Relaxed structures from a DFT study of As on Si's site in Si2CN4 (Aea2)

They can include metastable forms and reference structures, such as a clean host or a free molecule. Learned potentials proposed many of the starting structures, and made any amorphous part.

A periodic cell (AsC12N48Si23, charge -1), relaxed in HSE06:
84
Lattice="10.9346 0 0 5.4673 -6.963 -7.2743 5.4673 6.963 -7.2743" pbc="T T T"
C 16.381 0.013 -14.354
C 10.925 -0.248 -13.51
N 11.052 0.719 -12.836
N 13.753 -1.175 -11.971
N 19.327 -1.181 -11.903
C 13.716 0.02 -11.878
C 19.108 0 -11.921
N 18.843 1.169 -11.884
N 13.717 1.215 -11.726
Si 7.666 -4.081 -9.754
Si 13.169 -4.139 -9.729
Si 10.435 -2.81 -9.74
Si 15.873 -2.722 -9.747
Si 11.483 2.825 -9.712
Si 16.945 2.895 -9.724
Si 8.759 4.19 -9.739
Si 14.2 4.161 -9.726
N 16.021 -1.049 -9.561
N 10.778 -1.173 -9.497
C 10.934 0.017 -9.501
C 16.338 0.104 -9.522
N 11.083 1.205 -9.428
N 16.64 1.261 -9.433
N 11.656 -3.767 -8.981
N 17.161 -3.552 -9.028
N 8.938 -3.207 -8.987
N 14.385 -3.175 -8.977
N 13.004 3.166 -8.967
N 7.527 3.255 -8.977
N 10.266 3.817 -8.977
N 15.719 3.837 -8.977
As 5.913 -4.52 -7.368
Si 11.466 -4.129 -7.308
Si 8.698 -2.865 -7.311
Si 14.223 -2.835 -7.296
Si 7.681 2.804 -7.321
Si 13.154 2.81 -7.293
Si 10.412 4.153 -7.299
Si 15.904 4.191 -7.287
N 11.076 -5.762 -7.091
N 8.28 -1.232 -7.076
C 8.182 -0.035 -7.13
C 13.673 -0.016 -7.06
N 8.084 1.162 -7.142
N 13.869 -1.199 -7.035
N 13.47 1.166 -7.031
N 5.331 5.774 -7.043
N 10.746 5.79 -7.021
N 12.98 -3.787 -6.552
N 10.242 -3.162 -6.562
N 6.166 3.124 -6.564
N 11.635 3.193 -6.555
N 8.901 3.762 -6.56
N 14.382 3.754 -6.556
N 7.537 -3.892 -6.546
N 15.72 -3.217 -6.548
Si 7.699 -4.187 -4.855
Si 13.142 -4.141 -4.872
Si 4.976 -2.865 -4.889
Si 10.401 -2.78 -4.889
Si 6.015 2.792 -4.885
Si 11.465 2.863 -4.875
Si 8.721 4.167 -4.899
Si 14.228 4.153 -4.9
N 5.305 -1.208 -4.677
N 10.748 -1.134 -4.684
C 5.484 -0.025 -4.655
C 10.906 0.054 -4.663
N 5.659 1.163 -4.584
N 11.057 1.243 -4.598
N 13.005 3.184 -4.163
N 10.248 3.857 -4.152
N 6.209 -3.757 -4.089
N 11.64 -3.713 -4.126
N 3.454 -3.202 -4.124
N 8.897 -3.138 -4.135
N 7.532 3.171 -4.133
N 4.802 3.778 -4.139
N 2.977 -1.114 -2.284
N 8.28 -1.188 -2.212
C 8.185 0.006 -2.215
C 2.69 0.051 -2.242
N 2.401 1.216 -2.163
N 8.072 1.201 -2.174

A periodic cell (AsC12N48Si23, charge -2, net moment 1 μB), relaxed in HSE06:
84
Lattice="10.9346 0 0 5.4673 -6.963 -7.2743 5.4673 6.963 -7.2743" pbc="T T T"
C 16.385 0.042 -14.383
C 10.936 -0.421 -13.43
N 11.049 0.354 -12.549
N 19.228 -1.185 -11.911
N 13.917 -1.11 -11.908
C 19.085 0.007 -11.936
N 18.875 1.184 -11.903
C 13.755 0.08 -11.844
N 13.668 1.272 -11.716
Si 7.737 -4.195 -9.806
Si 13.168 -4.082 -9.717
Si 15.935 -2.871 -9.679
Si 10.402 -2.772 -9.732
Si 16.913 2.794 -9.724
Si 11.462 2.861 -9.741
Si 8.7 4.116 -9.695
Si 14.208 4.188 -9.73
N 10.674 -1.126 -9.488
C 16.45 -0.042 -9.487
C 10.91 0.051 -9.506
N 16.534 1.159 -9.479
N 16.37 -1.237 -9.45
N 11.135 1.226 -9.422
N 17.156 -3.915 -9.091
N 11.651 -3.701 -8.977
N 8.906 -3.216 -8.987
N 14.406 -3.175 -8.953
N 7.497 3.124 -8.954
N 12.97 3.245 -8.982
N 10.226 3.788 -8.959
N 15.707 3.771 -8.987
As 6.131 -4.839 -7.436
Si 11.481 -4.088 -7.306
Si 8.697 -2.873 -7.307
Si 14.203 -2.707 -7.278
N 13.457 -1.145 -7.338
Si 7.668 2.794 -7.272
Si 13.143 2.862 -7.312
Si 10.39 4.175 -7.3
Si 15.905 4.2 -7.316
C 13.488 0.043 -7.204
N 16.281 5.8 -7.173
N 11.093 -5.735 -7.115
N 8.3 -1.229 -7.071
C 8.183 -0.036 -7.065
N 10.74 5.819 -7.063
N 8.075 1.162 -7.011
N 13.499 1.237 -7.035
N 7.551 -3.888 -6.552
N 10.245 -3.147 -6.557
N 11.627 3.239 -6.554
N 14.375 3.801 -6.574
N 12.983 -3.743 -6.544
N 15.645 -2.755 -6.495
N 6.151 3.143 -6.545
N 8.887 3.793 -6.534
Si 7.652 -4.125 -4.862
Si 13.134 -4.126 -4.876
Si 10.398 -2.795 -4.877
Si 4.895 -2.715 -4.867
Si 6.013 2.843 -4.863
Si 11.477 2.854 -4.884
Si 8.757 4.207 -4.86
Si 14.213 4.175 -4.915
C 10.952 0.025 -4.676
N 11.085 1.216 -4.672
N 10.818 -1.167 -4.638
N 5.704 1.215 -4.557
C 5.454 0.044 -4.444
N 5.211 -1.117 -4.265
N 13.017 3.18 -4.188
N 11.606 -3.775 -4.122
N 6.149 -3.704 -4.123
N 3.404 -3.202 -4.076
N 8.87 -3.096 -4.143
N 7.522 3.259 -4.115
N 4.784 3.816 -4.134
N 10.265 3.807 -4.114
N 2.772 1.146 -2.434
C 2.786 -0.045 -2.288
N 8.389 -1.138 -2.185
C 8.216 0.047 -2.223
N 8.029 1.232 -2.224
N 2.816 -1.232 -2.109

A periodic cell (AsC12N48Si23, charge -3), relaxed in HSE06:
84
Lattice="10.9346 0 0 5.4673 -6.963 -7.2743 5.4673 6.963 -7.2743" pbc="T T T"
C 16.375 0.039 -14.379
C 10.861 -0.449 -13.346
N 10.961 0.223 -12.39
N 19.198 -1.225 -11.89
N 13.865 -1.089 -11.919
C 19.048 -0.036 -11.904
C 13.717 0.104 -11.89
N 18.814 1.142 -11.861
N 13.646 1.3 -11.804
Si 7.733 -4.33 -9.686
Si 13.157 -4.079 -9.719
Si 10.395 -2.805 -9.733
Si 15.886 -2.828 -9.674
Si 11.464 2.836 -9.736
Si 16.906 2.836 -9.706
Si 8.715 4.123 -9.702
Si 14.191 4.19 -9.715
N 10.71 -1.156 -9.502
C 10.931 0.022 -9.514
C 16.393 0.014 -9.461
N 16.26 -1.174 -9.446
N 11.146 1.2 -9.409
N 16.521 1.211 -9.43
N 17.113 -3.849 -9.155
N 11.643 -3.733 -8.97
N 8.921 -3.228 -8.974
N 14.359 -3.146 -8.954
N 7.49 3.168 -8.95
N 12.97 3.223 -8.964
N 15.697 3.812 -8.972
N 10.229 3.759 -8.946
As 6.549 -4.969 -7.659
Si 11.484 -4.098 -7.292
Si 8.752 -2.828 -7.312
Si 14.19 -2.722 -7.263
N 13.382 -1.176 -7.295
Si 7.659 2.838 -7.275
Si 13.13 2.842 -7.285
Si 10.394 4.165 -7.291
Si 15.877 4.232 -7.293
C 13.438 0.014 -7.178
N 11.046 -5.733 -7.085
N 8.422 -1.161 -7.098
C 8.237 0.021 -7.085
N 10.769 5.81 -7.082
N 16.218 5.839 -7.147
N 8.071 1.212 -7.027
N 13.475 1.211 -7.027
N 7.573 -3.751 -6.538
N 12.995 -3.798 -6.535
N 10.293 -3.11 -6.541
N 15.624 -2.721 -6.497
N 6.146 3.182 -6.546
N 11.617 3.229 -6.525
N 8.878 3.826 -6.535
N 14.362 3.777 -6.547
Si 13.135 -4.161 -4.861
Si 7.641 -4.07 -4.886
Si 10.41 -2.775 -4.857
Si 4.895 -2.731 -4.884
Si 6.01 2.833 -4.874
Si 14.179 4.117 -4.872
Si 8.737 4.233 -4.861
Si 11.471 2.874 -4.832
N 10.825 -1.149 -4.585
C 10.912 0.049 -4.635
N 5.758 1.184 -4.64
N 10.988 1.245 -4.643
C 5.483 0.023 -4.476
N 5.235 -1.131 -4.261
N 11.611 -3.764 -4.109
N 6.145 -3.709 -4.112
N 3.417 -3.243 -4.073
N 8.875 -3.083 -4.126
N 13.003 3.136 -4.135
N 7.513 3.265 -4.118
N 4.776 3.777 -4.129
N 10.243 3.861 -4.118
N 3.045 1.093 -2.795
C 2.965 -0.064 -2.494
N 8.33 -1.145 -2.163
C 8.196 0.045 -2.221
N 8.04 1.233 -2.245
N 2.862 -1.22 -2.146

A periodic cell (AsC12N48Si23, net moment 1 μB), relaxed in HSE06:
84
Lattice="10.9346 0 0 5.4673 -6.963 -7.2743 5.4673 6.963 -7.2743" pbc="T T T"
C 16.383 0.01 -14.336
C 10.958 -0.131 -13.845
N 11.099 0.971 -13.355
N 13.738 -1.193 -11.95
N 19.354 -1.17 -11.91
C 13.693 0.003 -11.875
C 19.128 0.009 -11.918
N 18.891 1.183 -11.878
N 13.655 1.198 -11.748
Si 7.676 -4.112 -9.748
Si 13.158 -4.149 -9.719
Si 10.428 -2.818 -9.728
Si 15.855 -2.737 -9.743
Si 11.474 2.815 -9.706
Si 16.947 2.871 -9.73
Si 8.753 4.177 -9.726
Si 14.195 4.155 -9.719
N 10.778 -1.185 -9.473
N 16.08 -1.086 -9.516
C 10.932 0.004 -9.483
C 16.361 0.077 -9.507
N 11.081 1.193 -9.436
N 16.632 1.241 -9.446
N 11.645 -3.778 -8.972
N 17.146 -3.6 -9.023
N 8.923 -3.208 -8.979
N 14.376 -3.183 -8.965
N 7.519 3.241 -8.97
N 12.993 3.168 -8.964
N 10.26 3.803 -8.97
N 15.715 3.806 -8.976
As 5.937 -4.404 -7.302
Si 11.461 -4.138 -7.298
Si 8.707 -2.847 -7.309
Si 14.205 -2.82 -7.292
Si 7.684 2.8 -7.314
Si 13.145 2.812 -7.29
Si 15.89 4.126 -7.297
Si 10.407 4.154 -7.294
N 11.08 -5.765 -7.056
N 8.271 -1.231 -7.058
C 8.173 -0.034 -7.111
N 8.07 1.161 -7.12
N 5.361 5.744 -7.074
N 13.875 -1.19 -7.013
C 13.683 -0.006 -7.046
N 13.489 1.176 -7.026
N 10.745 5.787 -7.018
N 10.233 -3.169 -6.555
N 6.167 3.135 -6.552
N 8.896 3.762 -6.553
N 14.375 3.77 -6.551
N 7.532 -3.877 -6.534
N 12.977 -3.78 -6.547
N 15.714 -3.206 -6.528
N 11.633 3.196 -6.549
Si 13.134 -4.135 -4.869
Si 4.963 -2.842 -4.854
Si 10.396 -2.779 -4.884
Si 6.012 2.794 -4.871
Si 11.463 2.853 -4.871
Si 8.719 4.152 -4.889
Si 14.226 4.155 -4.885
Si 7.698 -4.183 -4.836
N 10.755 -1.141 -4.665
C 10.912 0.046 -4.65
N 5.328 -1.206 -4.643
C 5.485 -0.019 -4.638
N 5.639 1.17 -4.584
N 11.065 1.235 -4.587
N 6.188 -3.784 -4.098
N 11.629 -3.724 -4.127
N 3.44 -3.194 -4.116
N 8.889 -3.144 -4.127
N 7.528 3.162 -4.123
N 12.999 3.19 -4.149
N 4.8 3.779 -4.129
N 10.246 3.844 -4.142
N 2.959 -1.133 -2.252
N 8.322 -1.19 -2.176
C 2.689 0.033 -2.216
C 8.203 0.002 -2.197
N 8.081 1.195 -2.162
N 2.407 1.2 -2.13

A periodic cell (AsC12N48Si23, charge +1), relaxed in DD-RSH-CAM:
84
Lattice="10.9346 0 0 5.4673 -6.963 -7.2743 5.4673 6.963 -7.2743" pbc="T T T"
C 10.922 -0.007 -14.324
C 16.401 0 -14.34
N 13.858 -1.187 -11.894
N 19.324 -1.17 -11.891
C 13.676 -0.012 -11.904
C 19.138 0.008 -11.915
N 13.491 1.167 -11.877
N 18.955 1.184 -11.899
Si 7.706 -4.177 -9.702
Si 13.137 -4.155 -9.689
Si 10.412 -2.81 -9.689
Si 15.85 -2.799 -9.705
Si 11.466 2.812 -9.681
Si 16.936 2.809 -9.701
Si 8.729 4.129 -9.684
Si 14.201 4.149 -9.692
C 10.936 0 -9.478
C 16.421 -0.011 -9.489
N 11.135 1.173 -9.47
N 16.59 1.165 -9.494
N 10.737 -1.176 -9.442
N 16.256 -1.195 -9.438
N 17.092 -3.795 -8.951
N 11.637 -3.76 -8.932
N 8.901 -3.212 -8.935
N 14.372 -3.203 -8.925
N 7.499 3.188 -8.931
N 12.968 3.213 -8.934
N 15.701 3.74 -8.938
N 10.234 3.755 -8.932
Si 11.467 -4.153 -7.268
Si 8.757 -2.801 -7.279
Si 14.16 -2.783 -7.276
Si 7.675 2.811 -7.264
Si 13.14 2.838 -7.266
Si 10.407 4.148 -7.266
Si 15.874 4.116 -7.281
As 5.982 -4.155 -7.246
N 16.252 5.794 -7.158
C 8.181 -0.009 -7.062
C 13.671 0.025 -7.063
N 10.734 5.789 -7.053
N 11.13 -5.787 -7.036
N 8.347 -1.193 -7.036
N 13.848 -1.156 -7.038
N 8.003 1.166 -7.045
N 13.498 1.201 -7.046
N 5.557 -5.778 -6.823
N 7.527 -3.785 -6.496
N 12.97 -3.752 -6.509
N 10.234 -3.206 -6.508
N 15.694 -3.146 -6.496
N 6.173 3.213 -6.503
N 11.64 3.212 -6.503
N 8.906 3.749 -6.507
N 14.375 3.782 -6.507
Si 7.684 -4.166 -4.798
Si 13.139 -4.144 -4.843
Si 4.942 -2.793 -4.795
Si 10.409 -2.812 -4.841
Si 5.999 2.826 -4.835
Si 11.47 2.811 -4.842
Si 8.733 4.135 -4.844
Si 14.201 4.158 -4.835
N 5.295 -1.169 -4.591
N 10.746 -1.175 -4.63
C 5.469 0.012 -4.626
C 10.938 0.001 -4.643
N 5.641 1.189 -4.622
N 11.13 1.177 -4.614
N 6.168 -3.767 -4.083
N 11.637 -3.758 -4.087
N 3.435 -3.201 -4.081
N 8.903 -3.199 -4.085
N 7.505 3.199 -4.08
N 12.974 3.199 -4.075
N 4.771 3.771 -4.081
N 10.239 3.756 -4.083
N 2.917 -1.19 -2.2
N 8.407 -1.175 -2.193
C 2.726 -0.019 -2.193
C 8.215 0 -2.212
N 8.032 1.178 -2.185
N 2.523 1.159 -2.133

A periodic cell (AsC12N48Si23, charge -2, net moment 1 μB), relaxed in DD-RSH-CAM:
84
Lattice="10.9346 0 0 5.4673 -6.963 -7.2743 5.4673 6.963 -7.2743" pbc="T T T"
C 16.385 0.04 -14.401
C 10.918 -0.472 -13.442
N 11.038 0.284 -12.564
C 19.094 0.004 -11.963
N 19.255 -1.178 -11.946
N 13.934 -1.105 -11.919
C 13.743 0.075 -11.878
N 18.865 1.172 -11.931
N 13.629 1.259 -11.78
Si 7.739 -4.173 -9.791
Si 13.169 -4.092 -9.705
Si 15.922 -2.859 -9.672
Si 10.414 -2.772 -9.726
Si 16.918 2.799 -9.714
Si 11.457 2.86 -9.733
Si 8.701 4.124 -9.684
Si 14.207 4.182 -9.715
N 16.308 -1.213 -9.472
N 10.679 -1.122 -9.513
C 10.923 0.046 -9.535
C 16.442 -0.032 -9.505
N 11.157 1.212 -9.464
N 16.582 1.154 -9.502
N 17.174 -3.854 -9.071
N 11.659 -3.697 -8.959
N 8.927 -3.218 -8.97
N 12.952 3.266 -8.963
N 15.69 3.731 -8.964
N 14.407 -3.195 -8.934
N 7.484 3.164 -8.931
N 10.215 3.767 -8.938
As 6.167 -4.777 -7.433
Si 11.482 -4.096 -7.293
Si 8.723 -2.849 -7.298
Si 14.193 -2.713 -7.266
N 13.483 -1.143 -7.343
Si 7.667 2.801 -7.262
Si 13.125 2.858 -7.301
Si 10.384 4.177 -7.287
Si 15.892 4.154 -7.298
C 13.47 0.037 -7.221
N 16.249 5.746 -7.172
N 11.119 -5.749 -7.13
N 8.372 -1.197 -7.095
C 8.217 -0.017 -7.091
N 13.433 1.224 -7.072
N 10.716 5.827 -7.091
N 8.075 1.169 -7.047
N 14.373 3.752 -6.551
N 7.553 -3.813 -6.529
N 12.971 -3.734 -6.525
N 10.249 -3.166 -6.537
N 15.612 -2.767 -6.464
N 6.158 3.133 -6.524
N 11.625 3.259 -6.534
N 8.887 3.787 -6.517
Si 7.655 -4.11 -4.853
Si 13.14 -4.131 -4.864
Si 10.405 -2.794 -4.864
Si 11.474 2.858 -4.87
Si 14.215 4.17 -4.906
Si 4.888 -2.715 -4.85
Si 6.013 2.836 -4.848
Si 8.75 4.207 -4.848
N 10.782 -1.151 -4.659
C 10.952 0.029 -4.687
N 11.12 1.209 -4.679
C 5.458 0.045 -4.45
N 5.722 1.207 -4.548
N 5.204 -1.106 -4.29
N 13.006 3.205 -4.166
N 11.623 -3.752 -4.103
N 6.155 -3.689 -4.108
N 3.411 -3.22 -4.053
N 8.889 -3.123 -4.118
N 7.513 3.27 -4.095
N 4.777 3.796 -4.117
N 10.249 3.787 -4.096
N 2.722 1.155 -2.431
C 2.784 -0.028 -2.303
N 8.417 -1.133 -2.217
C 8.221 0.041 -2.241
N 8.013 1.216 -2.238
N 2.858 -1.208 -2.147

A periodic cell (AsC12N48Si23, charge -3), relaxed in DD-RSH-CAM:
84
Lattice="10.9346 0 0 5.4673 -6.963 -7.2743 5.4673 6.963 -7.2743" pbc="T T T"
C 16.38 0.035 -14.398
C 10.868 -0.513 -13.364
N 10.982 0.146 -12.416
N 19.221 -1.211 -11.927
N 13.899 -1.083 -11.935
C 19.061 -0.031 -11.938
C 13.71 0.099 -11.924
N 18.824 1.139 -11.901
N 13.603 1.284 -11.862
Si 7.728 -4.294 -9.671
Si 13.157 -4.085 -9.708
Si 10.406 -2.794 -9.725
Si 15.873 -2.822 -9.672
Si 11.462 2.843 -9.729
Si 16.912 2.829 -9.698
Si 8.713 4.119 -9.688
Si 14.196 4.186 -9.702
N 16.205 -1.159 -9.476
N 10.715 -1.143 -9.519
C 10.945 0.026 -9.541
C 16.385 0.013 -9.491
N 11.172 1.195 -9.457
N 16.561 1.195 -9.468
N 17.127 -3.79 -9.132
N 11.652 -3.719 -8.954
N 8.941 -3.22 -8.959
N 15.683 3.763 -8.951
N 14.363 -3.168 -8.936
N 7.48 3.185 -8.929
N 12.952 3.255 -8.946
N 10.218 3.741 -8.927
As 6.547 -4.896 -7.631
Si 11.486 -4.103 -7.284
Si 8.772 -2.812 -7.302
Si 14.181 -2.721 -7.254
N 13.414 -1.162 -7.312
Si 7.658 2.832 -7.263
Si 13.112 2.846 -7.277
Si 10.386 4.167 -7.278
Si 15.869 4.176 -7.278
C 13.426 0.018 -7.202
N 16.204 5.774 -7.152
N 11.088 -5.75 -7.11
N 8.483 -1.138 -7.12
C 8.269 0.03 -7.103
N 13.414 1.209 -7.065
N 10.738 5.818 -7.103
N 8.074 1.207 -7.047
N 12.981 -3.776 -6.518
N 7.579 -3.69 -6.513
N 10.291 -3.138 -6.523
N 15.587 -2.727 -6.46
N 6.15 3.158 -6.524
N 11.616 3.253 -6.506
N 14.36 3.737 -6.528
N 8.877 3.812 -6.52
Si 13.14 -4.159 -4.853
Si 7.644 -4.061 -4.876
Si 4.885 -2.723 -4.862
Si 6.007 2.831 -4.854
Si 14.184 4.121 -4.864
Si 8.732 4.231 -4.853
Si 10.416 -2.781 -4.848
Si 11.474 2.877 -4.821
C 10.923 0.047 -4.652
N 11.046 1.231 -4.654
N 10.788 -1.14 -4.616
N 5.764 1.187 -4.602
C 5.474 0.034 -4.464
N 5.212 -1.112 -4.275
N 6.153 -3.684 -4.097
N 11.627 -3.746 -4.09
N 8.895 -3.115 -4.102
N 12.996 3.17 -4.117
N 7.502 3.28 -4.099
N 4.772 3.772 -4.112
N 10.225 3.833 -4.102
N 3.422 -3.26 -4.049
N 2.949 1.093 -2.776
C 2.924 -0.061 -2.489
N 8.019 1.222 -2.256
N 2.887 -1.22 -2.169
N 8.374 -1.134 -2.202
C 8.206 0.045 -2.241

A periodic cell (AsC12N48Si23, net moment 1 μB), relaxed in DD-RSH-CAM:
84
Lattice="10.9346 0 0 5.4673 -6.963 -7.2743 5.4673 6.963 -7.2743" pbc="T T T"
C 16.39 0.009 -14.36
C 10.945 -0.128 -13.883
N 11.113 0.973 -13.423
N 13.79 -1.179 -11.957
N 19.37 -1.162 -11.938
C 13.696 0.008 -11.895
C 19.134 0.008 -11.943
N 18.888 1.174 -11.908
N 13.616 1.194 -11.787
Si 7.68 -4.113 -9.733
Si 13.158 -4.144 -9.707
Si 10.427 -2.815 -9.716
Si 15.858 -2.746 -9.735
Si 11.47 2.819 -9.696
Si 16.944 2.859 -9.715
Si 8.742 4.173 -9.709
Si 14.198 4.155 -9.703
N 10.75 -1.172 -9.496
N 16.076 -1.09 -9.54
C 10.934 0.006 -9.505
C 16.364 0.065 -9.531
N 11.115 1.183 -9.465
N 16.644 1.219 -9.479
N 11.655 -3.753 -8.951
N 17.156 -3.588 -9.005
N 8.932 -3.223 -8.958
N 7.508 3.245 -8.951
N 10.244 3.782 -8.951
N 15.704 3.774 -8.952
N 14.388 -3.201 -8.947
N 12.977 3.198 -8.945
As 5.939 -4.362 -7.289
Si 11.465 -4.138 -7.286
Si 8.716 -2.841 -7.296
Si 14.201 -2.816 -7.284
Si 7.681 2.801 -7.299
Si 13.139 2.813 -7.28
Si 15.884 4.114 -7.279
Si 10.404 4.153 -7.282
N 11.117 -5.778 -7.081
N 8.322 -1.213 -7.075
C 8.184 -0.028 -7.119
C 13.671 -0.005 -7.078
N 8.043 1.156 -7.125
N 13.456 1.165 -7.063
N 5.313 5.737 -7.059
N 13.884 -1.178 -7.049
N 10.725 5.797 -7.05
N 7.511 -3.829 -6.513
N 12.971 -3.758 -6.526
N 10.226 -3.198 -6.53
N 15.703 -3.205 -6.505
N 6.175 3.15 -6.53
N 11.638 3.214 -6.53
N 8.901 3.748 -6.533
N 14.379 3.739 -6.527
Si 13.138 -4.138 -4.856
Si 10.401 -2.79 -4.867
Si 6.01 2.797 -4.856
Si 11.464 2.845 -4.861
Si 8.722 4.152 -4.874
Si 14.221 4.153 -4.871
Si 7.691 -4.172 -4.823
Si 4.955 -2.831 -4.836
N 10.735 -1.143 -4.68
C 10.922 0.033 -4.67
N 5.295 -1.19 -4.64
C 5.482 -0.014 -4.641
N 5.668 1.163 -4.599
N 11.107 1.211 -4.621
N 6.186 -3.762 -4.082
N 11.641 -3.717 -4.105
N 3.443 -3.205 -4.094
N 8.902 -3.169 -4.103
N 7.514 3.191 -4.102
N 12.986 3.21 -4.125
N 4.786 3.759 -4.109
N 10.235 3.808 -4.122
N 2.961 -1.132 -2.256
N 8.369 -1.174 -2.2
C 2.692 0.028 -2.23
C 8.209 0.006 -2.218
N 2.414 1.191 -2.161
N 8.047 1.187 -2.192

A periodic cell (AsC12N48Si23, charge -1), relaxed in HSE06:
84
Lattice="10.9346 0 0 5.4673 -6.963 -7.2743 5.4673 6.963 -7.2743" pbc="T T T"
C 16.39 0.023 -14.368
C 10.881 -0.31 -13.467
N 10.949 0.56 -12.674
N 13.822 -1.161 -11.902
N 19.236 -1.201 -11.918
C 13.733 0.035 -11.882
C 19.079 -0.011 -11.924
N 18.856 1.165 -11.871
N 13.7 1.233 -11.798
Si 7.679 -4.111 -9.751
Si 13.153 -4.127 -9.736
Si 10.422 -2.79 -9.746
Si 15.881 -2.762 -9.738
Si 11.483 2.835 -9.728
Si 16.942 2.869 -9.728
Si 8.748 4.166 -9.741
Si 14.212 4.17 -9.729
N 10.767 -1.158 -9.494
N 16.129 -1.11 -9.501
C 10.937 0.03 -9.511
C 16.371 0.063 -9.506
N 16.605 1.236 -9.457
N 11.105 1.214 -9.434
N 11.645 -3.745 -8.984
N 17.138 -3.66 -9.024
N 8.921 -3.184 -8.991
N 14.383 -3.184 -8.977
N 7.526 3.218 -8.98
N 12.997 3.194 -8.977
N 10.26 3.809 -8.982
N 15.721 3.815 -8.983
As 5.93 -4.503 -7.34
Si 11.469 -4.12 -7.313
Si 8.709 -2.839 -7.314
Si 14.221 -2.825 -7.298
Si 7.675 2.819 -7.311
Si 13.154 2.822 -7.306
Si 10.409 4.162 -7.306
Si 15.905 4.213 -7.302
N 11.084 -5.753 -7.09
N 8.322 -1.205 -7.07
C 8.199 -0.011 -7.106
C 13.658 -0.009 -7.08
N 8.081 1.183 -7.095
N 13.472 1.174 -7.066
N 10.757 5.799 -7.053
N 16.282 5.803 -7.121
N 13.832 -1.196 -7.046
N 12.987 -3.789 -6.556
N 10.244 -3.16 -6.563
N 15.73 -3.185 -6.559
N 6.16 3.145 -6.566
N 11.636 3.206 -6.561
N 8.896 3.788 -6.559
N 14.383 3.758 -6.563
N 7.53 -3.84 -6.549
Si 7.701 -4.155 -4.865
Si 13.14 -4.152 -4.875
Si 4.961 -2.836 -4.892
Si 10.409 -2.784 -4.889
Si 6.011 2.816 -4.891
Si 11.471 2.853 -4.884
Si 8.734 4.178 -4.89
Si 14.212 4.152 -4.906
N 10.782 -1.148 -4.668
C 10.925 0.041 -4.669
N 5.275 -1.183 -4.644
C 5.466 0 -4.645
N 5.653 1.186 -4.592
N 11.066 1.231 -4.626
N 13.006 3.165 -4.158
N 6.201 -3.74 -4.111
N 11.636 -3.731 -4.13
N 3.448 -3.209 -4.129
N 8.9 -3.127 -4.138
N 7.526 3.197 -4.137
N 4.791 3.793 -4.144
N 10.256 3.835 -4.144
N 2.922 -1.154 -2.259
N 8.334 -1.17 -2.204
C 2.707 0.025 -2.231
C 8.195 0.018 -2.222
N 2.497 1.206 -2.16
N 8.04 1.208 -2.199

A periodic cell (AsC12N48Si23, charge -1), relaxed in DD-RSH-CAM:
84
Lattice="10.9346 0 0 5.4673 -6.963 -7.2743 5.4673 6.963 -7.2743" pbc="T T T"
C 16.393 0.022 -14.39
C 10.864 -0.351 -13.467
N 10.957 0.517 -12.689
N 19.269 -1.191 -11.953
C 19.097 -0.01 -11.956
N 13.85 -1.145 -11.934
C 13.728 0.042 -11.917
N 18.858 1.157 -11.908
N 13.671 1.232 -11.84
Si 7.681 -4.106 -9.741
Si 13.158 -4.128 -9.723
Si 10.423 -2.789 -9.735
Si 15.877 -2.759 -9.73
Si 11.474 2.836 -9.722
Si 16.94 2.863 -9.718
Si 8.739 4.171 -9.726
Si 14.213 4.169 -9.712
N 10.747 -1.148 -9.523
N 16.108 -1.101 -9.536
C 10.938 0.03 -9.541
C 16.379 0.058 -9.533
N 11.127 1.204 -9.471
N 16.645 1.218 -9.487
N 11.657 -3.728 -8.968
N 17.153 -3.627 -9.005
N 8.932 -3.202 -8.972
N 14.394 -3.201 -8.957
N 7.509 3.242 -8.958
N 12.976 3.221 -8.963
N 10.242 3.79 -8.966
N 15.704 3.772 -8.959
As 5.939 -4.43 -7.325
Si 11.475 -4.124 -7.304
Si 8.732 -2.827 -7.303
Si 14.21 -2.814 -7.289
Si 7.68 2.817 -7.3
Si 13.133 2.818 -7.301
Si 10.402 4.165 -7.298
Si 15.891 4.163 -7.279
N 11.116 -5.765 -7.114
N 8.392 -1.182 -7.097
N 13.82 -1.184 -7.084
C 8.237 -0.001 -7.13
C 13.622 -0.01 -7.114
N 8.09 1.182 -7.124
N 13.409 1.161 -7.104
N 16.233 5.749 -7.099
N 10.732 5.809 -7.082
N 7.532 -3.786 -6.529
N 12.98 -3.769 -6.537
N 10.249 -3.182 -6.541
N 15.712 -3.157 -6.534
N 6.17 3.127 -6.546
N 11.632 3.226 -6.54
N 14.377 3.705 -6.536
N 8.899 3.78 -6.541
Si 13.143 -4.155 -4.866
Si 7.702 -4.141 -4.857
Si 4.957 -2.823 -4.869
Si 10.411 -2.787 -4.873
Si 6.011 2.811 -4.872
Si 11.465 2.851 -4.87
Si 14.21 4.147 -4.894
Si 8.729 4.184 -4.879
N 10.761 -1.142 -4.683
C 10.933 0.036 -4.683
N 5.26 -1.17 -4.623
C 5.474 0.001 -4.628
N 5.684 1.175 -4.581
N 11.104 1.215 -4.646
N 6.206 -3.724 -4.098
N 11.645 -3.721 -4.113
N 3.448 -3.216 -4.109
N 8.91 -3.148 -4.113
N 7.515 3.222 -4.115
N 12.987 3.195 -4.137
N 4.781 3.771 -4.124
N 10.24 3.809 -4.124
N 2.939 -1.139 -2.268
N 8.374 -1.158 -2.226
C 2.705 0.029 -2.244
C 8.206 0.019 -2.239
N 2.475 1.202 -2.187
N 8.025 1.199 -2.222
